Relaxed structures: ScInN2

Biaxial strain was applied to ScInN2 in the (001) plane. Positive strain is tensile. Indices refer to the conventional cell of the ordered crystal (C2/m). On the cubic axes of the simpler crystal in which Sc and In aren't told apart, (001) is of the type {311}. The atoms and the rest of the lattice relaxed, so that the only stress is the imposed one.

ScInN2 (C2/m), -1% biaxial strain in the (001) plane, relaxed in PBEsol (VASP):
{"group": "C2/m", "cell": {"a": 10.597, "b": 3.204, "c": 5.612, "beta": 98.85}, "sites": [["In", "4i", 0.126, 0.5, 0.8708], ["N", "2a", 0, 0, 0], ["N", "2d", 0, 0.5, 0.5], ["N", "4i", 0.2467, 0.5, 0.2624], ["Sc", "4i", 0.1242, 0, 0.373]]}

ScInN2 (C2/m), -0.5% biaxial strain in the (001) plane, relaxed in PBEsol (VASP):
{"group": "C2/m", "cell": {"a": 10.65, "b": 3.22, "c": 5.592, "beta": 99.02}, "sites": [["In", "4i", 0.1259, 0.5, 0.8712], ["N", "2a", 0, 0, 0], ["N", "2d", 0, 0.5, 0.5], ["N", "4i", 0.2465, 0.5, 0.2622], ["Sc", "4i", 0.1242, 0, 0.3732]]}

ScInN2 (C2/m), +0.5% biaxial strain in the (001) plane, relaxed in PBEsol (VASP):
{"group": "C2/m", "cell": {"a": 10.758, "b": 3.252, "c": 5.555, "beta": 99.42}, "sites": [["In", "4i", 0.1258, 0.5, 0.872], ["N", "2a", 0, 0, 0], ["N", "2d", 0, 0.5, 0.5], ["N", "4i", 0.2461, 0.5, 0.2619], ["Sc", "4i", 0.1243, 0, 0.3735]]}

ScInN2 (C2/m), +1% biaxial strain in the (001) plane, relaxed in PBEsol (VASP):
{"group": "C2/m", "cell": {"a": 10.811, "b": 3.268, "c": 5.537, "beta": 99.63}, "sites": [["In", "4i", 0.1258, 0.5, 0.8724], ["N", "2a", 0, 0, 0], ["N", "2d", 0, 0.5, 0.5], ["N", "4i", 0.2459, 0.5, 0.2618], ["Sc", "4i", 0.1244, 0, 0.3736]]}

ScInN2 (C2/m), +1% biaxial strain in the (001) plane, other dimensions held, relaxed in PBEsol (VASP):
{"group": "C2/m", "cell": {"a": 10.811, "b": 3.268, "c": 5.575, "beta": 99.3}, "sites": [["In", "4i", 0.1258, 0.5, 0.872], ["N", "2a", 0, 0, 0], ["N", "2d", 0, 0.5, 0.5], ["N", "4i", 0.2461, 0.5, 0.262], ["Sc", "4i", 0.1244, 0, 0.3735]]}
